Relaxed structures: Fe2CoNiB4

The amount of Cu in Fe2CoNiB4 was varied, by putting it in place of one Fe atom (site 1 of 2) in cells of 32 and 16 atoms. In each cell the atoms and the lattice relaxed.

Cu substituting for Fe (site 1 of 2) in Fe2CoNiB4 (Pm), 12.5% Cu, spin-polarized, relaxed in PBEsol (VASP):
32
Lattice="-3.9046 0 -5.1449 3.9487 0 -5.1768 3.9267 -6.0612 -0.016" pbc="T T T"
Co 1.51 -1.554 -9.43
Ni -0.451 0 -8.68
B 1.503 0 -7.996
B 1.488 -3.044 -7.879
B 2.463 -1.544 -7.589
B 2.461 -4.558 -7.541
Fe 0.509 -4.611 -6.808
Fe 4.473 -4.622 -6.837
Fe 0.546 -1.439 -6.821
Fe 2.5 -3.024 -6.105
Fe -1.441 0 -6.074
Cu 2.464 0 -6.03
B 4.453 -3.052 -5.404
B 0.526 -3.009 -5.388
B -3.325 0 -5.289
B 0.447 0 -5.315
B -0.441 -4.499 -4.987
B 3.453 -4.531 -5.042
B 3.486 -1.562 -5.003
B -0.473 -1.53 -5.026
Co 1.488 -4.507 -4.269
Co 5.41 -4.545 -4.27
Co 1.483 -1.516 -4.254
Ni -0.471 -3.042 -3.468
Ni 3.455 -3.019 -3.484
Ni -0.493 0 -3.48
B 1.493 0 -2.753
B 1.466 -3.017 -2.718
B 2.441 -4.517 -2.428
B 2.439 -1.503 -2.38
Fe 0.487 -1.45 -1.647
Fe 2.478 -3.037 -0.945

Cu substituting for Fe (site 1 of 2) in Fe2CoNiB4 (Pm), 25% Cu, spin-polarized, relaxed in PBEsol (VASP):
16
Lattice="-3.9246 3.0187 -0.0024 3.9246 3.0187 0.0024 -0.0028 -3.0187 -5.2216" pbc="T T T"
B -0.459 -1.487 -5.054
B -0.459 1.487 -5.054
Co -2.448 1.547 -4.302
Co 1.477 1.472 -4.3
Ni -0.528 0 -3.525
Ni -0.46 3.019 -3.542
B 1.462 0 -2.77
B 1.442 3.019 -2.791
B -1.503 1.537 -2.442
B 2.421 1.481 -2.44
Fe 0.486 1.466 -1.669
Fe 0.486 4.571 -1.669
Fe -1.453 3.019 -0.956
Cu 2.424 3.019 -0.886
B -3.34 3.019 -0.164
B 0.43 3.019 -0.208
